Monoclinic Co2Ag2In2GaAl3 from first principles

This crystal was derived from Co2Ag2In3Al3 (Pm; itself made from Al3Ni2 by substitution) by replacing 33.3% of the In by Ga in an ordered pattern.

We optimised the atoms and lattice with plane-wave PBEsol in VASP, keeping the symmetry. For comparison we relaxed it with the machine-learned potential PET-OMat-S.

Computing times, on virtual CPUs of a shared server
Method | k-points | One run
PBEsol (VASP) | 6×8×4 | 2.8 min on 4 CPUs
revTPSS (VASP) | 6×8×4 | 6.4 min on 12 CPUs
PET-OMat-S | n/a | under 1 s on 1 CPU
One run is the wall time to compute the 10-atom cell from scratch, at fixed geometry with those k-points, plus any analysis of its bands, orbitals and charges, which differs between methods.

The density of states is a broadened average over interpolated bands, and can be 20% or more from the value at the Fermi level itself. The properties listed below are for a state with no moment on Co.

The crystal is monoclinic (Pm). Its primitive cell in extended XYZ format, in Å:
10
Lattice="0 5.3128 0.0152 4.0991 0 0 0 -0.0063 -7.6147" pbc="T T T"
Al 0 5.285 -3.523
Al 0 1.847 -1.568
Al 2.05 3.5 -2.254
Co 0 4.539 -1.305
Co 2.05 0.78 -2.486
Ag 2.05 4.599 -5.006
Ag 0 0.679 -6.375
Ga 2.05 0.025 -0.269
In 2.05 1.978 -4.744
In 0 3.303 -6.661

At 0 K, PET-OMat-S finds no imaginary vibration in a supercell of 40 atoms. Its PBEsol energy of mixing from Co2Ag2In3Al3 and Co2Ag2Ga3Al3 in the Pm structure is −13 meV/atom.

Property | PBEsol | PET-OMat-S
Formation energy (eV/atom) | −0.193 | −0.163
Volume per atom (Å³) | 16.58 | 17.44
Bulk modulus (GPa) | n/a | 89
Density of states within 0.4 eV of E_F (states/eV per atom) | 0.31 | n/a

It has no band gap in PBEsol.